Relaxed structures: In2GeSiO7

The amount of Mg in In2GeSiO7 was varied, by putting it in place of one In atom in cells of 33 and 22 atoms. In each cell the atoms and the lattice relaxed.

Mg substituting for In in In2GeSiO7 (Cm), 16.7% Mg, spin-polarized, relaxed in PBEsol (VASP):
33
Lattice="-3.2883 -4.3844 4.7337 -6.0692 -0.7507 -4.7734 0.9619 -6.0678 -4.7763" pbc="T T T"
Si -5.723 -7.683 -7.625
O -4.785 -6.576 -6.94
Ge -3.854 -5.098 -6.683
O -6.361 -8.5 -6.301
O -2.488 -5.802 -5.793
O -4.936 -4.082 -5.772
In -2.323 -7.629 -4.807
Mg -6.664 -4.365 -4.796
In -3.963 -2.439 -4.785
O -4.21 -7.887 -3.771
O -6.339 -6.186 -3.77
O -5.822 -2.66 -3.762
O -0.893 -6.271 -3.723
O -6.78 -9.011 -3.611
O -2.793 -3.719 -3.51
Si -5.162 -6.868 -2.864
O -4.185 -5.751 -2.229
Ge -3.219 -4.354 -1.93
O -5.734 -7.621 -1.496
O -1.66 -2.243 -1.391
O -4.252 -3.224 -1.054
O -2.711 -8.404 -1.041
O -7.361 -4.972 -1.026
O -1.837 -4.925 -1.037
In -4.49 -8.777 -0.034
In -1.693 -6.74 0.003
In -6.049 -3.567 0.012
O -3.572 -6.998 0.997
O -5.776 -5.425 1
O -2.225 -3.033 1.144
Si -4.516 -5.993 1.889
O -3.628 -4.707 2.382
Ge -2.521 -3.337 2.86

Mg substituting for In in In2GeSiO7 (Cm), 25% Mg, spin-polarized, relaxed in PBEsol (VASP):
22
Lattice="3.9038 5.2107 0.0065 -4.8432 0.8371 4.7466 2.1393 -4.4465 4.7468" pbc="T T T"
O 1.719 2.231 1.209
Si 3.269 4.346 1.924
O 0.333 0.314 2.436
Ge 1.267 1.743 2.843
O 2.7 3.645 3.314
O 1.768 -2.433 3.722
O 2.623 1.014 3.713
O -2.792 1.074 3.771
O 0.185 2.756 3.754
In 2.788 -0.81 4.733
In -0.005 -2.792 4.751
Mg -1.551 2.426 4.759
In 1.156 4.447 4.754
O 0.903 -1.021 5.781
O -1.226 0.606 5.786
O 4.168 0.554 5.8
O -0.697 4.14 5.767
O -1.679 -2.212 5.929
Si -0.031 -0.024 6.724
O 0.889 1.124 7.392
Ge -1.97 -2.672 7.604
O -0.618 -0.842 8.035
